Relaxed structures: SrAsH

Biaxial strain was applied to SrAsH in the (0001) plane. Positive strain is tensile. Indices refer to the conventional cell of the ordered crystal (R3m). The atoms and the rest of the lattice relaxed, so that the only stress is the imposed one.

SrAsH (R3m), relaxed in HSE06 (VASP):
{"group": "R3m", "cell": {"a": 4.77, "c": 10.215}, "sites": [["As", "3a", 0, 0, 0.5002], ["H", "3a", 0, 0, 0.6513], ["Sr", "3a", 0, 0, 0.0009]]}

SrAsH (R3m), relaxed in PBEsol (VASP):
{"group": "R3m", "cell": {"a": 4.711, "c": 10.032}, "sites": [["As", "3a", 0, 0, 0.4987], ["H", "3a", 0, 0, 0.6553], ["Sr", "3a", 0, 0, 0.9984]]}

SrAsH (R3m), relaxed in PBEsol+D3 (GPAW):
{"group": "R3m", "cell": {"a": 4.7, "c": 9.844}, "sites": [["As", "3a", 0, 0, 0.4978], ["H", "3a", 0, 0, 0.6576], ["Sr", "3a", 0, 0, 0.997]]}

SrAsH (R3m), relaxed in r2SCAN+rVV10 (VASP):
{"group": "R3m", "cell": {"a": 4.746, "c": 10.183}, "sites": [["As", "3a", 0, 0, 0.5001], ["H", "3a", 0, 0, 0.6517], ["Sr", "3a", 0, 0, 0.0005]]}

SrAsH (R3m), relaxed in r2SCAN-L (VASP):
{"group": "R3m", "cell": {"a": 4.75, "c": 10.202}, "sites": [["As", "3a", 0, 0, 0.5001], ["H", "3a", 0, 0, 0.6516], ["Sr", "3a", 0, 0, 0.0007]]}

SrAsH (R3m), relaxed in vdW-DF-cx (SIESTA):
{"group": "R3m", "cell": {"a": 4.743, "c": 10.081}, "sites": [["As", "3a", 0, 0, 0.4985], ["H", "3a", 0, 0, 0.6558], ["Sr", "3a", 0, 0, 0.9981]]}

SrAsH (R3m), -1.5% biaxial strain in the (0001) plane, relaxed in HSE06 (VASP):
{"group": "R3m", "cell": {"a": 4.698, "c": 10.332}, "sites": [["As", "3a", 0, 0, 0.5007], ["H", "3a", 0, 0, 0.6502], ["Sr", "3a", 0, 0, 0.0016]]}

SrAsH (R3m), -1.5% biaxial strain in the (0001) plane, relaxed in PBEsol (VASP):
{"group": "R3m", "cell": {"a": 4.64, "c": 10.154}, "sites": [["As", "3a", 0, 0, 0.4993], ["H", "3a", 0, 0, 0.654], ["Sr", "3a", 0, 0, 0.9992]]}

SrAsH (R3m), -1.5% biaxial strain in the (0001) plane, relaxed in r2SCAN (VASP):
{"group": "R3m", "cell": {"a": 4.695, "c": 10.368}, "sites": [["As", "3a", 0, 0, 0.501], ["H", "3a", 0, 0, 0.6496], ["Sr", "3a", 0, 0, 0.0019]]}

SrAsH (R3m), -1.5% biaxial strain in the (0001) plane, relaxed in PBEsol+D3 (GPAW):
{"group": "R3m", "cell": {"a": 4.629, "c": 9.973}, "sites": [["As", "3a", 0, 0, 0.4984], ["H", "3a", 0, 0, 0.6562], ["Sr", "3a", 0, 0, 0.9978]]}

SrAsH (R3m), -1.5% biaxial strain in the (0001) plane, relaxed in r2SCAN+rVV10 (VASP):
{"group": "R3m", "cell": {"a": 4.675, "c": 10.305}, "sites": [["As", "3a", 0, 0, 0.5007], ["H", "3a", 0, 0, 0.6505], ["Sr", "3a", 0, 0, 0.0013]]}

SrAsH (R3m), -1.5% biaxial strain in the (0001) plane, relaxed in r2SCAN-L (VASP):
{"group": "R3m", "cell": {"a": 4.679, "c": 10.322}, "sites": [["As", "3a", 0, 0, 0.5006], ["H", "3a", 0, 0, 0.6503], ["Sr", "3a", 0, 0, 0.0014]]}

SrAsH (R3m), -1.5% biaxial strain in the (0001) plane, relaxed in vdW-DF-cx (SIESTA):
{"group": "R3m", "cell": {"a": 4.672, "c": 10.199}, "sites": [["As", "3a", 0, 0, 0.499], ["H", "3a", 0, 0, 0.6545], ["Sr", "3a", 0, 0, 0.9989]]}

SrAsH (R3m), -0.75% biaxial strain in the (0001) plane, relaxed in HSE06 (VASP):
{"group": "R3m", "cell": {"a": 4.734, "c": 10.273}, "sites": [["As", "3a", 0, 0, 0.5004], ["H", "3a", 0, 0, 0.6507], ["Sr", "3a", 0, 0, 0.0012]]}

SrAsH (R3m), -0.75% biaxial strain in the (0001) plane, relaxed in PBEsol (VASP):
{"group": "R3m", "cell": {"a": 4.675, "c": 10.093}, "sites": [["As", "3a", 0, 0, 0.499], ["H", "3a", 0, 0, 0.6546], ["Sr", "3a", 0, 0, 0.9988]]}

SrAsH (R3m), -0.75% biaxial strain in the (0001) plane, relaxed in r2SCAN (VASP):
{"group": "R3m", "cell": {"a": 4.731, "c": 10.309}, "sites": [["As", "3a", 0, 0, 0.5007], ["H", "3a", 0, 0, 0.6502], ["Sr", "3a", 0, 0, 0.0015]]}

SrAsH (R3m), -0.75% biaxial strain in the (0001) plane, relaxed in PBEsol+D3 (GPAW):
{"group": "R3m", "cell": {"a": 4.664, "c": 9.908}, "sites": [["As", "3a", 0, 0, 0.4981], ["H", "3a", 0, 0, 0.6569], ["Sr", "3a", 0, 0, 0.9974]]}

SrAsH (R3m), -0.75% biaxial strain in the (0001) plane, relaxed in r2SCAN+rVV10 (VASP):
{"group": "R3m", "cell": {"a": 4.71, "c": 10.244}, "sites": [["As", "3a", 0, 0, 0.5004], ["H", "3a", 0, 0, 0.6511], ["Sr", "3a", 0, 0, 0.0009]]}

SrAsH (R3m), -0.75% biaxial strain in the (0001) plane, relaxed in r2SCAN-L (VASP):
{"group": "R3m", "cell": {"a": 4.715, "c": 10.262}, "sites": [["As", "3a", 0, 0, 0.5004], ["H", "3a", 0, 0, 0.651], ["Sr", "3a", 0, 0, 0.0011]]}

SrAsH (R3m), -0.75% biaxial strain in the (0001) plane, relaxed in vdW-DF-cx (SIESTA):
{"group": "R3m", "cell": {"a": 4.708, "c": 10.138}, "sites": [["As", "3a", 0, 0, 0.4988], ["H", "3a", 0, 0, 0.6552], ["Sr", "3a", 0, 0, 0.9985]]}

SrAsH (R3m), +0.75% biaxial strain in the (0001) plane, relaxed in HSE06 (VASP):
{"group": "R3m", "cell": {"a": 4.805, "c": 10.158}, "sites": [["As", "3a", 0, 0, 0.4999], ["H", "3a", 0, 0, 0.6519], ["Sr", "3a", 0, 0, 0.0006]]}

SrAsH (R3m), +0.75% biaxial strain in the (0001) plane, relaxed in PBEsol (VASP):
{"group": "R3m", "cell": {"a": 4.746, "c": 9.97}, "sites": [["As", "3a", 0, 0, 0.4984], ["H", "3a", 0, 0, 0.6559], ["Sr", "3a", 0, 0, 0.9981]]}

SrAsH (R3m), +0.75% biaxial strain in the (0001) plane, relaxed in r2SCAN (VASP):
{"group": "R3m", "cell": {"a": 4.802, "c": 10.191}, "sites": [["As", "3a", 0, 0, 0.5002], ["H", "3a", 0, 0, 0.6514], ["Sr", "3a", 0, 0, 0.0008]]}

SrAsH (R3m), +0.75% biaxial strain in the (0001) plane, relaxed in PBEsol+D3 (GPAW):
{"group": "R3m", "cell": {"a": 4.735, "c": 9.779}, "sites": [["As", "3a", 0, 0, 0.4975], ["H", "3a", 0, 0, 0.6583], ["Sr", "3a", 0, 0, 0.9966]]}

SrAsH (R3m), +0.75% biaxial strain in the (0001) plane, relaxed in r2SCAN+rVV10 (VASP):
{"group": "R3m", "cell": {"a": 4.781, "c": 10.122}, "sites": [["As", "3a", 0, 0, 0.4999], ["H", "3a", 0, 0, 0.6524], ["Sr", "3a", 0, 0, 0.0002]]}

SrAsH (R3m), +0.75% biaxial strain in the (0001) plane, relaxed in r2SCAN-L (VASP):
{"group": "R3m", "cell": {"a": 4.786, "c": 10.144}, "sites": [["As", "3a", 0, 0, 0.4999], ["H", "3a", 0, 0, 0.6522], ["Sr", "3a", 0, 0, 0.0003]]}

SrAsH (R3m), +0.75% biaxial strain in the (0001) plane, relaxed in vdW-DF-cx (SIESTA):
{"group": "R3m", "cell": {"a": 4.779, "c": 10.02}, "sites": [["As", "3a", 0, 0, 0.4982], ["H", "3a", 0, 0, 0.6565], ["Sr", "3a", 0, 0, 0.9977]]}

SrAsH (R3m), +1.5% biaxial strain in the (0001) plane, relaxed in HSE06 (VASP):
{"group": "R3m", "cell": {"a": 4.841, "c": 10.1}, "sites": [["As", "3a", 0, 0, 0.4996], ["H", "3a", 0, 0, 0.6525], ["Sr", "3a", 0, 0, 0.0002]]}

SrAsH (R3m), +1.5% biaxial strain in the (0001) plane, relaxed in PBEsol (VASP):
{"group": "R3m", "cell": {"a": 4.781, "c": 9.909}, "sites": [["As", "3a", 0, 0, 0.4981], ["H", "3a", 0, 0, 0.6566], ["Sr", "3a", 0, 0, 0.9976]]}

SrAsH (R3m), +1.5% biaxial strain in the (0001) plane, relaxed in r2SCAN (VASP):
{"group": "R3m", "cell": {"a": 4.838, "c": 10.133}, "sites": [["As", "3a", 0, 0, 0.4999], ["H", "3a", 0, 0, 0.652], ["Sr", "3a", 0, 0, 0.0004]]}

SrAsH (R3m), +1.5% biaxial strain in the (0001) plane, relaxed in PBEsol+D3 (GPAW):
{"group": "R3m", "cell": {"a": 4.77, "c": 9.714}, "sites": [["As", "3a", 0, 0, 0.4972], ["H", "3a", 0, 0, 0.659], ["Sr", "3a", 0, 0, 0.9962]]}

SrAsH (R3m), +1.5% biaxial strain in the (0001) plane, relaxed in r2SCAN+rVV10 (VASP):
{"group": "R3m", "cell": {"a": 4.817, "c": 10.061}, "sites": [["As", "3a", 0, 0, 0.4996], ["H", "3a", 0, 0, 0.653], ["Sr", "3a", 0, 0, 0.9998]]}

SrAsH (R3m), +1.5% biaxial strain in the (0001) plane, relaxed in r2SCAN-L (VASP):
{"group": "R3m", "cell": {"a": 4.821, "c": 10.081}, "sites": [["As", "3a", 0, 0, 0.4996], ["H", "3a", 0, 0, 0.6529], ["Sr", "3a", 0, 0, 0.9999]]}

SrAsH (R3m), +1.5% biaxial strain in the (0001) plane, relaxed in vdW-DF-cx (SIESTA):
{"group": "R3m", "cell": {"a": 4.814, "c": 9.959}, "sites": [["As", "3a", 0, 0, 0.4979], ["H", "3a", 0, 0, 0.6571], ["Sr", "3a", 0, 0, 0.9974]]}

SrAsH (R3m), +1.5% biaxial strain in the (0001) plane, other dimensions held, relaxed in HSE06 (VASP):
{"group": "R3m", "cell": {"a": 4.841, "c": 10.216}, "sites": [["As", "3a", 0, 0, 0.5001], ["H", "3a", 0, 0, 0.6513], ["Sr", "3a", 0, 0, 0.0011]]}

SrAsH (R3m), +1.5% biaxial strain in the (0001) plane, other dimensions held, relaxed in PBEsol (VASP):
{"group": "R3m", "cell": {"a": 4.781, "c": 10.032}, "sites": [["As", "3a", 0, 0, 0.4987], ["H", "3a", 0, 0, 0.6552], ["Sr", "3a", 0, 0, 0.9985]]}

SrAsH (R3m), +1.5% biaxial strain in the (0001) plane, other dimensions held, relaxed in r2SCAN (VASP):
{"group": "R3m", "cell": {"a": 4.838, "c": 10.25}, "sites": [["As", "3a", 0, 0, 0.5004], ["H", "3a", 0, 0, 0.6508], ["Sr", "3a", 0, 0, 0.0012]]}

SrAsH (R3m), +1.5% biaxial strain in the (0001) plane, other dimensions held, relaxed in PBEsol+D3 (GPAW):
{"group": "R3m", "cell": {"a": 4.77, "c": 9.843}, "sites": [["As", "3a", 0, 0, 0.4978], ["H", "3a", 0, 0, 0.6575], ["Sr", "3a", 0, 0, 0.997]]}

SrAsH (R3m), +1.5% biaxial strain in the (0001) plane, other dimensions held, relaxed in r2SCAN+rVV10 (VASP):
{"group": "R3m", "cell": {"a": 4.817, "c": 10.183}, "sites": [["As", "3a", 0, 0, 0.5001], ["H", "3a", 0, 0, 0.6517], ["Sr", "3a", 0, 0, 0.0006]]}

SrAsH (R3m), +1.5% biaxial strain in the (0001) plane, other dimensions held, relaxed in r2SCAN-L (VASP):
{"group": "R3m", "cell": {"a": 4.821, "c": 10.202}, "sites": [["As", "3a", 0, 0, 0.5001], ["H", "3a", 0, 0, 0.6516], ["Sr", "3a", 0, 0, 0.0008]]}

SrAsH (R3m), +1.5% biaxial strain in the (0001) plane, other dimensions held, relaxed in vdW-DF-cx (SIESTA):
{"group": "R3m", "cell": {"a": 4.814, "c": 10.08}, "sites": [["As", "3a", 0, 0, 0.4984], ["H", "3a", 0, 0, 0.6558], ["Sr", "3a", 0, 0, 0.9982]]}
